Relaxed structures: WV2IrO8

One point defect at a time was put into WV2IrO8: O vacancy (site 2 of 4); O vacancy (site 4 of 4); V vacancy (site 1 of 2). The perfect cell has 36 atoms. Its lattice was held, and the atoms relaxed.

WV2IrO8 (Imm2), spin-polarized, relaxed in r2SCAN:
{"group": "Imm2", "cell": {"a": 6.527, "b": 6.607, "c": 5.865}, "sites": [["Ir", "2b", 0, 0.5, 0.9896], ["O", "4c", 0.1976, 0.5, 0.2564], ["O", "4c", 0.2115, 0.5, 0.7364], ["O", "4d", 0, 0.1968, 0.5131], ["O", "4d", 0, 0.1986, 0.9858], ["V", "2a", 0, 0, 0.2506], ["V", "2b", 0, 0.5, 0.5244], ["W", "2a", 0, 0, 0.7522]]}

A neutral O vacancy (site 2 of 4) in WV2IrO8 (Imm2), 36-atom cell, spin-polarized, relaxed in r2SCAN:
35
Lattice="0 6.5272 0 6.6068 0 0 3.3034 3.2636 -8.7972" pbc="T T T"
Ir 6.243 3.264 -8.704
O 3.319 5.21 -7.361
O 3.319 7.845 -7.361
O 6.471 4.647 -7.29
V 6.638 6.527 -7.344
O 6.471 8.408 -7.29
W 3.195 3.264 -7.228
V 6.477 3.264 -6.034
O 4.588 3.264 -5.902
O 8.546 3.264 -5.92
Ir 3.339 6.527 -5.8
O 5.323 6.527 -5.785
O 7.935 6.527 -5.816
O 6.587 1.969 -4.44
V 3.319 3.264 -4.352
O 6.587 4.558 -4.44
W 6.614 6.527 -4.419
O 3.355 5.151 -4.308
O 3.355 7.903 -4.308
O 1.394 6.527 -3.095
V 3.358 6.527 -3.039
O 5.362 6.527 -2.97
O 2.001 3.264 -2.884
Ir 6.617 3.264 -2.877
O 4.614 3.264 -2.793
V 6.791 6.527 -1.568
O 3.186 1.288 -1.455
O 3.186 5.239 -1.455
O 6.697 1.878 -1.403
W 3.266 3.264 -1.446
O 6.697 4.65 -1.403
V 6.601 3.264 -0.155
O 1.997 3.264 -0.057
O 4.626 3.264 -0.079
O 5.675 6.527 -0.009

A neutral O vacancy (site 2 of 4) in WV2IrO8 (Imm2), 36-atom cell, spin-polarized, relaxed in PBEsol (doubtful):
35
Lattice="0 6.5655 0 6.6291 0 0 3.3145 3.2828 -8.5075" pbc="T T T"
Ir 6.277 3.283 -8.389
W 3.449 3.283 -7.227
O 3.415 5.229 -7.148
V 6.641 6.566 -7.117
O 3.415 7.902 -7.148
O 6.53 4.706 -7.031
O 6.53 8.425 -7.031
V 6.616 3.283 -5.857
O 8.616 3.283 -5.783
O 4.682 3.283 -5.633
Ir 3.344 6.566 -5.631
O 5.309 6.566 -5.606
O 7.968 6.566 -5.645
O 6.647 1.982 -4.29
V 3.285 3.283 -4.333
O 6.647 4.584 -4.29
O 3.309 5.172 -4.177
W 6.638 6.565 -4.246
O 3.309 7.959 -4.177
V 3.343 6.566 -2.959
O 1.333 6.566 -2.861
O 1.998 3.283 -2.834
O 4.627 3.283 -2.774
Ir 6.647 3.283 -2.767
O 5.307 6.566 -2.83
O 3.182 1.305 -1.397
W 3.299 3.283 -1.405
O 3.182 5.26 -1.397
O 6.708 1.866 -1.341
O 6.708 4.7 -1.341
V 6.728 6.566 -1.294
V 6.635 3.283 -0.168
O 1.956 3.283 -0.007
O 4.694 3.283 -0.013
O 5.359 6.566 -0.01

A neutral O vacancy (site 4 of 4) in WV2IrO8 (Imm2), 36-atom cell, spin-polarized, relaxed in r2SCAN:
35
Lattice="0 6.5272 0 6.6068 0 0 3.3034 3.2636 -8.7972" pbc="T T T"
O 4.598 3.34 -8.659
Ir 6.607 3.312 -8.703
O 8.615 3.34 -8.659
O 3.303 7.779 -7.413
W 3.303 3.107 -7.295
V 6.607 6.539 -7.331
O 6.607 4.672 -7.237
O 6.607 8.427 -7.239
V 6.607 3.28 -5.999
Ir 3.303 6.323 -6.026
O 4.607 3.228 -5.937
O 8.606 3.228 -5.937
O 5.274 6.476 -5.821
O 7.939 6.476 -5.821
O 6.607 4.536 -4.466
W 6.607 6.54 -4.456
O 6.607 1.96 -4.442
V 3.303 3.275 -4.379
O 3.303 5.147 -4.415
O 3.303 7.933 -4.171
V 3.303 6.573 -3.068
O 1.285 6.503 -3.018
O 5.322 6.503 -3.018
Ir 6.607 3.281 -2.88
O 1.992 3.306 -2.835
O 4.615 3.306 -2.835
O 3.303 1.334 -1.46
W 3.303 3.299 -1.464
O 3.303 5.273 -1.473
V 6.607 6.536 -1.48
O 6.607 1.898 -1.381
O 6.607 4.655 -1.389
O 1.989 3.28 -0.064
O 4.618 3.28 -0.064
V 6.607 3.274 -0.15

A neutral O vacancy (site 4 of 4) in WV2IrO8 (Imm2), 36-atom cell, spin-polarized, relaxed in PBEsol (doubtful):
35
Lattice="0 6.5655 0 6.6291 0 0 3.3145 3.2828 -8.5075" pbc="T T T"
O 5.197 6.551 -8.457
O 8.061 6.551 -8.457
Ir 6.629 3.314 -8.395
O 4.616 3.366 -8.415
O 8.642 3.366 -8.415
V 6.629 6.577 -7.225
O 3.315 7.865 -7.151
W 3.315 3.157 -7.005
O 6.629 4.726 -7.007
O 6.629 8.432 -7.008
Ir 3.315 6.356 -5.85
V 6.629 3.305 -5.824
O 4.7 3.271 -5.678
O 8.558 3.271 -5.678
O 5.273 6.502 -5.678
O 7.986 6.502 -5.678
O 6.629 1.976 -4.302
V 3.315 3.209 -4.276
O 6.629 4.589 -4.313
O 3.315 5.166 -4.259
W 6.629 6.581 -4.344
O 3.315 7.998 -4.082
V 3.315 6.556 -2.986
O 1.32 6.564 -2.882
O 5.309 6.564 -2.882
O 1.997 3.315 -2.777
O 4.632 3.315 -2.777
Ir 6.629 3.309 -2.781
O 3.315 1.34 -1.378
W 3.315 3.296 -1.371
O 6.629 4.72 -1.356
O 3.315 5.257 -1.37
V 6.629 6.619 -1.435
O 6.629 1.902 -1.345
V 6.629 3.34 -0.19

A neutral V vacancy (site 1 of 2) in WV2IrO8 (Imm2), 36-atom cell, spin-polarized, relaxed in r2SCAN:
35
Lattice="0 6.5272 0 6.6068 0 0 3.3034 3.2636 -8.7972" pbc="T T T"
O 4.601 3.264 -8.73
Ir 6.607 3.264 -8.737
O 8.612 3.264 -8.73
O 6.607 4.754 -7.527
O 6.607 8.301 -7.527
O 3.303 5.25 -7.395
O 3.303 7.805 -7.395
W 3.303 3.264 -7.264
V 6.607 6.527 -7.323
O 4.526 3.264 -5.871
O 8.688 3.264 -5.871
Ir 3.303 6.527 -5.821
O 5.3 6.527 -5.798
O 7.914 6.527 -5.798
V 3.303 3.264 -4.469
W 6.607 6.527 -4.402
O 3.303 5.166 -4.323
O 3.303 7.888 -4.323
O 6.607 1.842 -4.184
O 6.607 4.685 -4.184
V 3.303 6.527 -3.058
O 2.028 3.264 -2.903
O 4.579 3.264 -2.903
Ir 6.607 3.264 -2.853
O 1.328 6.527 -2.906
O 5.278 6.527 -2.906
O 3.303 1.295 -1.505
O 3.303 5.232 -1.505
V 6.607 6.527 -1.489
O 6.607 1.863 -1.371
W 3.303 3.264 -1.444
O 6.607 4.664 -1.371
O 1.959 3.264 -0.146
O 4.648 3.264 -0.146
V 6.607 3.264 -0.146

A neutral V vacancy (site 1 of 2) in WV2IrO8 (Imm2), 36-atom cell, spin-polarized, relaxed in PBEsol (doubtful):
35
Lattice="0 6.5655 0 6.6291 0 0 3.3145 3.2828 -8.5075" pbc="T T T"
O 4.648 3.283 -8.452
Ir 6.629 3.283 -8.492
O 8.61 3.283 -8.452
O 6.629 4.81 -7.285
O 6.629 8.321 -7.285
O 3.315 5.294 -7.151
O 3.315 7.837 -7.151
W 3.315 3.283 -7.074
V 6.629 6.566 -7.054
O 4.535 3.283 -5.651
O 8.724 3.283 -5.651
Ir 3.315 6.566 -5.61
O 5.297 6.565 -5.644
O 7.961 6.565 -5.644
V 3.315 3.283 -4.277
O 3.315 5.174 -4.177
W 6.629 6.566 -4.238
O 3.315 7.957 -4.177
O 6.629 1.842 -4.024
O 6.629 4.723 -4.024
V 3.315 6.566 -2.997
O 1.997 3.283 -2.845
O 4.632 3.283 -2.845
Ir 6.629 3.283 -2.73
O 1.423 6.566 -2.727
O 5.206 6.566 -2.727
O 3.315 1.339 -1.483
O 3.315 5.226 -1.483
V 6.629 6.566 -1.548
W 3.315 3.283 -1.378
O 6.629 1.843 -1.322
O 6.629 4.722 -1.322
O 1.902 3.283 -0.129
O 4.727 3.283 -0.129
V 6.629 3.283 -0.132
